Relaxed structures: Cu2ZnSnSe4

In Cu2ZnSnSe4, one Sn atom in 4 was replaced by P, Ru or Pd. All runs used one cell of 32 atoms, in which the atoms and the lattice relaxed.

P substituting for Sn in Cu2ZnSnSe4 (I-4), 1 in 4, relaxed in r2SCAN (VASP):
{"group": "I-4", "cell": {"a": 8.04, "c": 22.544}, "sites": [["Cu", "4e", 0, 0, 0.247], ["Cu", "4f", 0, 0.5, 0.0003], ["Cu", "8g", 0.2422, 0.7543, 0.3774], ["P", "2b", 0, 0, 0.5], ["Se", "8g", 0.0033, 0.2343, 0.6856], ["Se", "8g", 0.0035, 0.7471, 0.4404], ["Se", "8g", 0.0039, 0.7377, 0.9345], ["Se", "8g", 0.0053, 0.2406, 0.1828], ["Sn", "2a", 0, 0, 0], ["Sn", "2c", 0, 0.5, 0.25], ["Sn", "2d", 0, 0.5, 0.75], ["Zn", "8g", 0.2456, 0.248, 0.3764]]}

P substituting for Sn in Cu2ZnSnSe4 (I-4), 1 in 4, relaxed in PBEsol (VASP):
{"group": "I-4", "cell": {"a": 7.993, "c": 22.394}, "sites": [["Cu", "4e", 0, 0, 0.2462], ["Cu", "4f", 0, 0.5, 0.5002], ["Cu", "8g", 0.2421, 0.7551, 0.3772], ["P", "2b", 0, 0, 0.5], ["Se", "8g", 0.0042, 0.231, 0.6856], ["Se", "8g", 0.0043, 0.7461, 0.4406], ["Se", "8g", 0.0053, 0.7351, 0.934], ["Se", "8g", 0.0064, 0.2388, 0.182], ["Sn", "2a", 0, 0, 0], ["Sn", "2c", 0, 0.5, 0.25], ["Sn", "2d", 0, 0.5, 0.75], ["Zn", "8g", 0.2455, 0.2474, 0.3765]]}

Ru substituting for Sn in Cu2ZnSnSe4 (I-4), 1 in 4, relaxed in r2SCAN (VASP):
{"group": "I-4", "cell": {"a": 8.006, "c": 22.562}, "sites": [["Cu", "4e", 0, 0, 0.2479], ["Cu", "4f", 0, 0.5, 0.0032], ["Cu", "8g", 0.2432, 0.7508, 0.3773], ["Ru", "2b", 0, 0, 0.5], ["Se", "8g", 0.0039, 0.7355, 0.9354], ["Se", "8g", 0.0042, 0.7542, 0.4403], ["Se", "8g", 0.0042, 0.2396, 0.1828], ["Se", "8g", 0.0046, 0.2346, 0.6854], ["Sn", "2a", 0, 0, 0], ["Sn", "2c", 0, 0.5, 0.25], ["Sn", "2d", 0, 0.5, 0.75], ["Zn", "8g", 0.2437, 0.2474, 0.377]]}

Ru substituting for Sn in Cu2ZnSnSe4 (I-4), 1 in 4, relaxed in PBEsol (VASP):
{"group": "I-4", "cell": {"a": 7.956, "c": 22.419}, "sites": [["Cu", "4e", 0, 0, 0.2479], ["Cu", "4f", 0, 0.5, 0.0034], ["Cu", "8g", 0.2444, 0.7513, 0.3771], ["Ru", "2b", 0, 0, 0.5], ["Se", "8g", 0.0049, 0.7324, 0.9352], ["Se", "8g", 0.0051, 0.237, 0.1822], ["Se", "8g", 0.0052, 0.2318, 0.685], ["Se", "8g", 0.0059, 0.7542, 0.4404], ["Sn", "2a", 0, 0, 0], ["Sn", "2c", 0, 0.5, 0.25], ["Sn", "2d", 0, 0.5, 0.75], ["Zn", "8g", 0.2434, 0.2477, 0.3774]]}

Pd substituting for Sn in Cu2ZnSnSe4 (I-4), 1 in 4, relaxed in r2SCAN (VASP):
{"group": "I-4", "cell": {"a": 8.061, "c": 22.35}, "sites": [["Cu", "4e", 0, 0, 0.2494], ["Cu", "4f", 0, 0.5, 0.0025], ["Cu", "8g", 0.2419, 0.7486, 0.3769], ["Pd", "2b", 0, 0, 0.5], ["Se", "8g", 0.0034, 0.2355, 0.6841], ["Se", "8g", 0.0035, 0.7368, 0.9346], ["Se", "8g", 0.0036, 0.2376, 0.1839], ["Se", "8g", 0.0073, 0.7432, 0.4403], ["Sn", "2a", 0, 0, 0], ["Sn", "2c", 0, 0.5, 0.25], ["Sn", "2d", 0, 0.5, 0.75], ["Zn", "8g", 0.2391, 0.2505, 0.3787]]}

Pd substituting for Sn in Cu2ZnSnSe4 (I-4), 1 in 4, relaxed in PBEsol (VASP):
{"group": "I-4", "cell": {"a": 8.012, "c": 22.184}, "sites": [["Cu", "4e", 0, 0, 0.2489], ["Cu", "4f", 0, 0.5, 0.0022], ["Cu", "8g", 0.2432, 0.7491, 0.3769], ["Pd", "2b", 0, 0, 0.5], ["Se", "8g", 0.0042, 0.7336, 0.9343], ["Se", "8g", 0.0043, 0.2354, 0.1831], ["Se", "8g", 0.0047, 0.2324, 0.6839], ["Se", "8g", 0.0087, 0.7439, 0.4406], ["Sn", "2a", 0, 0, 0], ["Sn", "2c", 0, 0.5, 0.25], ["Sn", "2d", 0, 0.5, 0.75], ["Zn", "8g", 0.2386, 0.25, 0.3788]]}
